Relaxed structures: VMo3Te2S6

A uniaxial stress strained VMo3Te2S6 along [100]. Positive strain is tensile. Indices refer to the conventional cell of the ordered crystal (Pm). The atoms and the rest of the lattice relaxed, so that the only stress is the imposed one.

VMo3Te2S6 (Pm), relaxed in LDA (SIESTA):
{"group": "Pm", "cell": {"a": 5.895, "b": 3.187, "c": 12.203, "beta": 101.41}, "sites": [["Mo", "1a", 0.6955, 0, 0.5187], ["Mo", "1b", 0.3098, 0.5, 0.5027], ["Mo", "1b", 0.8164, 0.5, 0.0121], ["S", "1a", 0.1163, 0, 0.6063], ["S", "1a", 0.3726, 0, 0.3688], ["S", "1a", 0.9816, 0, 0.1438], ["S", "1b", 0.0354, 0.5, 0.8714], ["S", "1b", 0.4617, 0.5, 0.0951], ["S", "1b", 0.6409, 0.5, 0.6528], ["Te", "1a", 0.5061, 0, 0.863], ["Te", "1b", 0.8709, 0.5, 0.3636], ["V", "1a", 0.1927, 0, 0.0016]]}

VMo3Te2S6 (Pm), -0.8% uniaxial strain along [100], relaxed in r2SCAN+D3(BJ) (our DFT code):
{"group": "Pm", "cell": {"a": 5.902, "b": 3.225, "c": 12.706, "beta": 100.61}, "sites": [["Mo", "1a", 0.694, 0, 0.5147], ["Mo", "1b", 0.3132, 0.5, 0.5], ["Mo", "1b", 0.8132, 0.5, 0.0137], ["S", "1a", 0.1177, 0, 0.6007], ["S", "1a", 0.3739, 0, 0.3714], ["S", "1a", 0.9723, 0, 0.1393], ["S", "1b", 0.0392, 0.5, 0.88], ["S", "1b", 0.4538, 0.5, 0.0952], ["S", "1b", 0.6431, 0.5, 0.6443], ["Te", "1a", 0.5116, 0, 0.8695], ["Te", "1b", 0.8758, 0.5, 0.3671], ["V", "1a", 0.1923, 0, 0.0042]]}

VMo3Te2S6 (Pm), -0.8% uniaxial strain along [100], relaxed in rVV10 (our DFT code):
{"group": "Pm", "cell": {"a": 5.995, "b": 3.273, "c": 12.834, "beta": 101.21}, "sites": [["Mo", "1a", 0.6945, 0, 0.5158], ["Mo", "1b", 0.3127, 0.5, 0.5006], ["Mo", "1b", 0.8142, 0.5, 0.0135], ["S", "1a", 0.1194, 0, 0.6015], ["S", "1a", 0.3719, 0, 0.3714], ["S", "1a", 0.9756, 0, 0.1401], ["S", "1b", 0.037, 0.5, 0.8789], ["S", "1b", 0.4564, 0.5, 0.0951], ["S", "1b", 0.6454, 0.5, 0.6458], ["Te", "1a", 0.509, 0, 0.8675], ["Te", "1b", 0.8715, 0.5, 0.3658], ["V", "1a", 0.1923, 0, 0.004]]}

VMo3Te2S6 (Pm), -0.8% uniaxial strain along [100], relaxed in LDA (SIESTA):
{"group": "Pm", "cell": {"a": 5.847, "b": 3.192, "c": 12.227, "beta": 101.21}, "sites": [["Mo", "1a", 0.6962, 0, 0.5185], ["Mo", "1b", 0.3095, 0.5, 0.5024], ["Mo", "1b", 0.8157, 0.5, 0.0124], ["S", "1a", 0.1171, 0, 0.6067], ["S", "1a", 0.3723, 0, 0.3688], ["S", "1a", 0.9804, 0, 0.1437], ["S", "1b", 0.0363, 0.5, 0.8717], ["S", "1b", 0.4607, 0.5, 0.0959], ["S", "1b", 0.6415, 0.5, 0.6523], ["Te", "1a", 0.5073, 0, 0.8629], ["Te", "1b", 0.8701, 0.5, 0.363], ["V", "1a", 0.1929, 0, 0.0017]]}

VMo3Te2S6 (Pm), +0.8% uniaxial strain along [100], relaxed in r2SCAN+D3(BJ) (our DFT code):
{"group": "Pm", "cell": {"a": 5.997, "b": 3.216, "c": 12.628, "beta": 100.97}, "sites": [["Mo", "1a", 0.6919, 0, 0.5153], ["Mo", "1b", 0.3133, 0.5, 0.5007], ["Mo", "1b", 0.815, 0.5, 0.0129], ["S", "1a", 0.1164, 0, 0.6006], ["S", "1a", 0.3738, 0, 0.3713], ["S", "1a", 0.9748, 0, 0.1394], ["S", "1b", 0.0382, 0.5, 0.8791], ["S", "1b", 0.4554, 0.5, 0.094], ["S", "1b", 0.6419, 0.5, 0.6455], ["Te", "1a", 0.5105, 0, 0.8694], ["Te", "1b", 0.8765, 0.5, 0.368], ["V", "1a", 0.1923, 0, 0.0039]]}

VMo3Te2S6 (Pm), +0.8% uniaxial strain along [100], relaxed in rVV10 (our DFT code):
{"group": "Pm", "cell": {"a": 6.092, "b": 3.263, "c": 12.766, "beta": 101.51}, "sites": [["Mo", "1a", 0.692, 0, 0.516], ["Mo", "1b", 0.3126, 0.5, 0.5011], ["Mo", "1b", 0.8161, 0.5, 0.0128], ["S", "1a", 0.1178, 0, 0.6011], ["S", "1a", 0.3717, 0, 0.3713], ["S", "1a", 0.9778, 0, 0.1403], ["S", "1b", 0.0368, 0.5, 0.8783], ["S", "1b", 0.458, 0.5, 0.094], ["S", "1b", 0.6439, 0.5, 0.6467], ["Te", "1a", 0.5084, 0, 0.8677], ["Te", "1b", 0.8722, 0.5, 0.3667], ["V", "1a", 0.1926, 0, 0.004]]}

VMo3Te2S6 (Pm), +0.8% uniaxial strain along [100], relaxed in LDA (SIESTA):
{"group": "Pm", "cell": {"a": 5.942, "b": 3.181, "c": 12.172, "beta": 101.62}, "sites": [["Mo", "1a", 0.6949, 0, 0.5188], ["Mo", "1b", 0.3099, 0.5, 0.5029], ["Mo", "1b", 0.817, 0.5, 0.0119], ["S", "1a", 0.1157, 0, 0.6059], ["S", "1a", 0.3729, 0, 0.3688], ["S", "1a", 0.9829, 0, 0.144], ["S", "1b", 0.0345, 0.5, 0.8712], ["S", "1b", 0.4626, 0.5, 0.0945], ["S", "1b", 0.6404, 0.5, 0.6531], ["Te", "1a", 0.5049, 0, 0.8631], ["Te", "1b", 0.8715, 0.5, 0.364], ["V", "1a", 0.1926, 0, 0.0017]]}

VMo3Te2S6 (Pm), +1.6% uniaxial strain along [100], relaxed in r2SCAN+D3(BJ) (our DFT code):
{"group": "Pm", "cell": {"a": 6.045, "b": 3.211, "c": 12.593, "beta": 101.14}, "sites": [["Mo", "1a", 0.6912, 0, 0.5154], ["Mo", "1b", 0.3136, 0.5, 0.501], ["Mo", "1b", 0.8155, 0.5, 0.0124], ["S", "1a", 0.1163, 0, 0.6005], ["S", "1a", 0.374, 0, 0.3713], ["S", "1a", 0.9756, 0, 0.1394], ["S", "1b", 0.0375, 0.5, 0.8787], ["S", "1b", 0.4557, 0.5, 0.0935], ["S", "1b", 0.6417, 0.5, 0.646], ["Te", "1a", 0.5097, 0, 0.8694], ["Te", "1b", 0.8771, 0.5, 0.3684], ["V", "1a", 0.192, 0, 0.0039]]}

VMo3Te2S6 (Pm), +1.6% uniaxial strain along [100], relaxed in rVV10 (our DFT code):
{"group": "Pm", "cell": {"a": 6.14, "b": 3.258, "c": 12.73, "beta": 101.67}, "sites": [["Mo", "1a", 0.6916, 0, 0.5161], ["Mo", "1b", 0.3132, 0.5, 0.5013], ["Mo", "1b", 0.8163, 0.5, 0.0125], ["S", "1a", 0.1179, 0, 0.601], ["S", "1a", 0.3723, 0, 0.3712], ["S", "1a", 0.9783, 0, 0.1404], ["S", "1b", 0.0359, 0.5, 0.878], ["S", "1b", 0.458, 0.5, 0.0937], ["S", "1b", 0.6438, 0.5, 0.6471], ["Te", "1a", 0.5074, 0, 0.8677], ["Te", "1b", 0.8732, 0.5, 0.3671], ["V", "1a", 0.1921, 0, 0.004]]}

VMo3Te2S6 (Pm), +1.6% uniaxial strain along [100], relaxed in LDA (SIESTA):
{"group": "Pm", "cell": {"a": 5.989, "b": 3.174, "c": 12.15, "beta": 101.83}, "sites": [["Mo", "1a", 0.6944, 0, 0.5189], ["Mo", "1b", 0.31, 0.5, 0.5032], ["Mo", "1b", 0.8176, 0.5, 0.0116], ["S", "1a", 0.1152, 0, 0.6056], ["S", "1a", 0.3732, 0, 0.3688], ["S", "1a", 0.9841, 0, 0.144], ["S", "1b", 0.0336, 0.5, 0.871], ["S", "1b", 0.4635, 0.5, 0.0939], ["S", "1b", 0.6399, 0.5, 0.6535], ["Te", "1a", 0.5038, 0, 0.8632], ["Te", "1b", 0.8721, 0.5, 0.3644], ["V", "1a", 0.1925, 0, 0.0018]]}

VMo3Te2S6 (Pm), +1.6% uniaxial strain along [100], other dimensions held, relaxed in r2SCAN+D3(BJ) (our DFT code):
{"group": "Pm", "cell": {"a": 6.046, "b": 3.22, "c": 12.676, "beta": 100.97}, "sites": [["Mo", "1a", 0.6914, 0, 0.515], ["Mo", "1b", 0.3141, 0.5, 0.5008], ["Mo", "1b", 0.815, 0.5, 0.0128], ["S", "1a", 0.1164, 0, 0.5995], ["S", "1a", 0.3748, 0, 0.372], ["S", "1a", 0.9743, 0, 0.1387], ["S", "1b", 0.0375, 0.5, 0.8799], ["S", "1b", 0.4543, 0.5, 0.093], ["S", "1b", 0.6416, 0.5, 0.6447], ["Te", "1a", 0.5105, 0, 0.8704], ["Te", "1b", 0.8782, 0.5, 0.3691], ["V", "1a", 0.1917, 0, 0.004]]}

VMo3Te2S6 (Pm), +1.6% uniaxial strain along [100], other dimensions held, relaxed in rVV10 (our DFT code):
{"group": "Pm", "cell": {"a": 6.141, "b": 3.268, "c": 12.807, "beta": 101.54}, "sites": [["Mo", "1a", 0.6922, 0, 0.516], ["Mo", "1b", 0.3141, 0.5, 0.5013], ["Mo", "1b", 0.8155, 0.5, 0.0126], ["S", "1a", 0.1186, 0, 0.6002], ["S", "1a", 0.3734, 0, 0.372], ["S", "1a", 0.9768, 0, 0.1396], ["S", "1b", 0.0354, 0.5, 0.8789], ["S", "1b", 0.4564, 0.5, 0.093], ["S", "1b", 0.6443, 0.5, 0.6462], ["Te", "1a", 0.5076, 0, 0.8683], ["Te", "1b", 0.8745, 0.5, 0.3679], ["V", "1a", 0.1913, 0, 0.0039]]}

VMo3Te2S6 (Pm), +1.6% uniaxial strain along [100], other dimensions held, relaxed in LDA (SIESTA):
{"group": "Pm", "cell": {"a": 5.99, "b": 3.187, "c": 12.205, "beta": 101.59}, "sites": [["Mo", "1a", 0.6945, 0, 0.519], ["Mo", "1b", 0.3106, 0.5, 0.5034], ["Mo", "1b", 0.8172, 0.5, 0.0117], ["S", "1a", 0.115, 0, 0.605], ["S", "1a", 0.3742, 0, 0.3698], ["S", "1a", 0.9824, 0, 0.1431], ["S", "1b", 0.0341, 0.5, 0.8717], ["S", "1b", 0.4617, 0.5, 0.0929], ["S", "1b", 0.6396, 0.5, 0.6528], ["Te", "1a", 0.5051, 0, 0.8637], ["Te", "1b", 0.8735, 0.5, 0.3653], ["V", "1a", 0.192, 0, 0.0015]]}
